Trigonal RuNi2Si6 from first principles

RuNi2Si6 was modelled from CoNi2Si6 (P-3m1; itself made from NiSi2 by substitution) by replacing Co by Ru.

The geometry is from PBEsol (VASP, 450 eV cutoff) under symmetry constraints. Values from the machine-learned potential PET-OMat-S follow a separate relaxation.

Computing times, on virtual CPUs of a shared server
Method | k-points | One run
PBEsol (VASP) | 9×9×3 | 1.8 min on 1 CPU
PET-OMat-S | n/a | under 1 s on 1 CPU
One run is the wall time to compute the 9-atom cell from scratch, at fixed geometry with those k-points, plus any analysis of its bands, orbitals and charges, which differs between methods.

A machine-learned potential finds that this structure, once disturbed, distorts and gains at least 9 meV per atom. The density of states is a broadened average over interpolated bands, and can be 20% or more from the value at the Fermi level itself. The properties listed below are for a state with no moment on Ni.

The crystal is trigonal (P-3m1). Its primitive cell in POSCAR format:
RuNi2Si6
1.0
3.8526 0 0
-1.9263 3.3365 0
0 0 9.5222
Si Ru Ni
6 1 2
Direct
0.3333 0.6667 0.5847
0.6667 0.3333 0.4153
0 0 0.255
0.3333 0.6667 0.0939
0.6667 0.3333 0.9061
0 0 0.745
0 0 0
0.6667 0.3333 0.6584
0.3333 0.6667 0.3416

At 0 K, PET-OMat-S finds a vibration that is very soft or unstable.

Property | PBEsol | PET-OMat-S
Formation energy (eV/atom) | −0.435 | −0.347
Volume per atom (Å³) | 13.60 | 13.97
Bulk modulus (GPa) | n/a | 152
Density of states at E_F (states/eV per atom) | 0.26 | n/a

It has no band gap in PBEsol.